Relaxed structures: Fe5Si3

In Fe5Si3, a fraction x of the Si atoms was replaced by Ge. Every composition used one cell of 8 atoms with 3 of these sites, and the atoms and the lattice relaxed.

Fe5Si3 (Im-3m), spin-polarized, relaxed in PBEsol (VASP):
{"group": "Im-3m", "cell": {"a": 5.486}, "sites": [["Fe", "2a", 0, 0, 0], ["Fe", "8c", 0.25, 0.25, 0.25], ["Si", "6b", 0, 0, 0.5]]}

Fe5Si3 (Im-3m), spin-polarized, relaxed in LDA (Quantum ESPRESSO):
{"group": "Im-3m", "cell": {"a": 5.429}, "sites": [["Fe", "2a", 0, 0, 0], ["Fe", "8c", 0.25, 0.25, 0.25], ["Si", "6b", 0, 0, 0.5]]}

Fe5Si3 (Im-3m), spin-polarized, relaxed in r2SCAN (GPAW):
{"group": "Im-3m", "cell": {"a": 5.519}, "sites": [["Fe", "2a", 0, 0, 0], ["Fe", "8c", 0.25, 0.25, 0.25], ["Si", "6b", 0, 0, 0.5]]}

Fe5Si2Ge (I4/mmm), spin-polarized, relaxed in LDA (Quantum ESPRESSO):
{"group": "I4/mmm", "cell": {"a": 5.491, "c": 5.469}, "sites": [["Fe", "2a", 0, 0, 0], ["Fe", "8f", 0.25, 0.25, 0.25], ["Ge", "2b", 0, 0, 0.5], ["Si", "4c", 0, 0.5, 0]]}

Fe5Ge3 (Im-3m), spin-polarized, relaxed in r2SCAN (GPAW) (doubtful):
{"group": "Im-3m", "cell": {"a": 5.834}, "sites": [["Fe", "2a", 0, 0, 0], ["Fe", "8c", 0.25, 0.25, 0.25], ["Ge", "6b", 0, 0, 0.5]]}
